Relaxed structures: CuCNS

In CuCNS, every C atom was replaced by Si or Ge. Each began in the structure of CuCNS, and the atoms and the lattice relaxed within its symmetry.

CuCNS (P63mc), relaxed in BEEF-vdW (VASP):
{"group": "P6_3mc", "cell": {"a": 3.891, "c": 11.053}, "sites": [["C", "2b", "1/3", "2/3", 0.2804], ["Cu", "2b", "1/3", "2/3", 0.9996], ["N", "2b", "1/3", "2/3", 0.1743], ["S", "2b", "1/3", "2/3", 0.4308]]}

CuSiNS (P63mc), unstable to distortion according to a learned potential, relaxed in PBEsol (our DFT code):
{"group": "P6_3mc", "cell": {"a": 3.738, "c": 12.427}, "sites": [["Cu", "2b", "1/3", "2/3", 0.0069], ["N", "2b", "1/3", "2/3", 0.1528], ["S", "2b", "1/3", "2/3", 0.4465], ["Si", "2b", "1/3", "2/3", 0.279]]}

CuSiNS (P63mc), unstable to distortion according to a learned potential, relaxed in LDA (Quantum ESPRESSO):
{"group": "P6_3mc", "cell": {"a": 3.671, "c": 12.362}, "sites": [["Cu", "2b", "1/3", "2/3", 0.0073], ["N", "2b", "1/3", "2/3", 0.1525], ["S", "2b", "1/3", "2/3", 0.4464], ["Si", "2b", "1/3", "2/3", 0.2788]]}

CuSiNS (P63mc), unstable to distortion according to a learned potential, relaxed in BEEF-vdW (VASP):
{"group": "P6_3mc", "cell": {"a": 3.912, "c": 12.598}, "sites": [["Cu", "2b", "1/3", "2/3", 0.007], ["N", "2b", "1/3", "2/3", 0.155], ["S", "2b", "1/3", "2/3", 0.4437], ["Si", "2b", "1/3", "2/3", 0.2794]]}

CuGeNS (P63mc), unstable to distortion according to a learned potential, relaxed in PBEsol (our DFT code):
{"group": "P6_3mc", "cell": {"a": 3.776, "c": 12.682}, "sites": [["Cu", "2b", "1/3", "2/3", 0.0052], ["Ge", "2b", "1/3", "2/3", 0.2789], ["N", "2b", "1/3", "2/3", 0.1486], ["S", "2b", "1/3", "2/3", 0.4524]]}

CuGeNS (P63mc), unstable to distortion according to a learned potential, relaxed in LDA (Quantum ESPRESSO):
{"group": "P6_3mc", "cell": {"a": 3.706, "c": 12.611}, "sites": [["Cu", "2b", "1/3", "2/3", 0.0058], ["Ge", "2b", "1/3", "2/3", 0.2786], ["N", "2b", "1/3", "2/3", 0.1484], ["S", "2b", "1/3", "2/3", 0.4522]]}

CuGeNS (P63mc), unstable to distortion according to a learned potential, relaxed in BEEF-vdW (VASP):
{"group": "P6_3mc", "cell": {"a": 3.944, "c": 12.888}, "sites": [["Cu", "2b", "1/3", "2/3", 0.0051], ["Ge", "2b", "1/3", "2/3", 0.2789], ["N", "2b", "1/3", "2/3", 0.1507], ["S", "2b", "1/3", "2/3", 0.4504]]}
